Relaxed structures: MoTe2

Biaxial strain was applied to MoTe2 in the (0001) plane. Positive strain is tensile. The atoms and the rest of the lattice relaxed, so that the only stress is the imposed one.

MoTe2 (P-6m2), relaxed in rev-vdW-DF2 (Quantum ESPRESSO):
{"group": "P-6m2", "cell": {"a": 3.544, "c": 7.814}, "sites": [["Mo", "1a", 0, 0, 0], ["Te", "2h", "1/3", "2/3", 0.2327]]}

MoTe2 (P-6m2), relaxed in LDA (GPAW):
{"group": "P-6m2", "cell": {"a": 3.457, "c": 7.763}, "sites": [["Mo", "1a", 0, 0, 0], ["Te", "2h", "1/3", "2/3", 0.2308]]}

MoTe2 (P-6m2), +1% biaxial strain in the (0001) plane, relaxed in r2SCAN+rVV10 (VASP):
{"group": "P-6m2", "cell": {"a": 3.577, "c": 7.806}, "sites": [["Mo", "1a", 0, 0, 0], ["Te", "2h", "1/3", "2/3", 0.2288]]}

MoTe2 (P-6m2), +1% biaxial strain in the (0001) plane, relaxed in rev-vdW-DF2 (Quantum ESPRESSO):
{"group": "P-6m2", "cell": {"a": 3.58, "c": 7.787}, "sites": [["Mo", "1a", 0, 0, 0], ["Te", "2h", "1/3", "2/3", 0.2318]]}

MoTe2 (P-6m2), +1% biaxial strain in the (0001) plane, relaxed in LDA (GPAW):
{"group": "P-6m2", "cell": {"a": 3.492, "c": 7.733}, "sites": [["Mo", "1a", 0, 0, 0], ["Te", "2h", "1/3", "2/3", 0.23]]}

MoTe2 (P-6m2), +2% biaxial strain in the (0001) plane, relaxed in r2SCAN+rVV10 (VASP):
{"group": "P-6m2", "cell": {"a": 3.612, "c": 7.781}, "sites": [["Mo", "1a", 0, 0, 0], ["Te", "2h", "1/3", "2/3", 0.2279]]}

MoTe2 (P-6m2), +2% biaxial strain in the (0001) plane, relaxed in rev-vdW-DF2 (Quantum ESPRESSO):
{"group": "P-6m2", "cell": {"a": 3.615, "c": 7.759}, "sites": [["Mo", "1a", 0, 0, 0], ["Te", "2h", "1/3", "2/3", 0.2309]]}

MoTe2 (P-6m2), +2% biaxial strain in the (0001) plane, relaxed in LDA (GPAW):
{"group": "P-6m2", "cell": {"a": 3.526, "c": 7.701}, "sites": [["Mo", "1a", 0, 0, 0], ["Te", "2h", "1/3", "2/3", 0.2293]]}

MoTe2 (P-6m2), +3% biaxial strain in the (0001) plane, relaxed in r2SCAN+rVV10 (VASP):
{"group": "P-6m2", "cell": {"a": 3.647, "c": 7.755}, "sites": [["Mo", "1a", 0, 0, 0], ["Te", "2h", "1/3", "2/3", 0.2272]]}

MoTe2 (P-6m2), +3% biaxial strain in the (0001) plane, relaxed in rev-vdW-DF2 (Quantum ESPRESSO):
{"group": "P-6m2", "cell": {"a": 3.651, "c": 7.73}, "sites": [["Mo", "1a", 0, 0, 0], ["Te", "2h", "1/3", "2/3", 0.2302]]}

MoTe2 (P-6m2), +3% biaxial strain in the (0001) plane, relaxed in LDA (GPAW):
{"group": "P-6m2", "cell": {"a": 3.561, "c": 7.669}, "sites": [["Mo", "1a", 0, 0, 0], ["Te", "2h", "1/3", "2/3", 0.2286]]}

MoTe2 (P-6m2), +3% biaxial strain in the (0001) plane, other dimensions held, relaxed in r2SCAN+rVV10 (VASP):
{"group": "P-6m2", "cell": {"a": 3.647, "c": 7.833}, "sites": [["Mo", "1a", 0, 0, 0], ["Te", "2h", "1/3", "2/3", 0.225]]}

MoTe2 (P-6m2), +3% biaxial strain in the (0001) plane, other dimensions held, relaxed in rev-vdW-DF2 (Quantum ESPRESSO):
{"group": "P-6m2", "cell": {"a": 3.651, "c": 7.811}, "sites": [["Mo", "1a", 0, 0, 0], ["Te", "2h", "1/3", "2/3", 0.2279]]}

MoTe2 (P-6m2), +3% biaxial strain in the (0001) plane, other dimensions held, relaxed in LDA (GPAW):
{"group": "P-6m2", "cell": {"a": 3.561, "c": 7.765}, "sites": [["Mo", "1a", 0, 0, 0], ["Te", "2h", "1/3", "2/3", 0.2259]]}
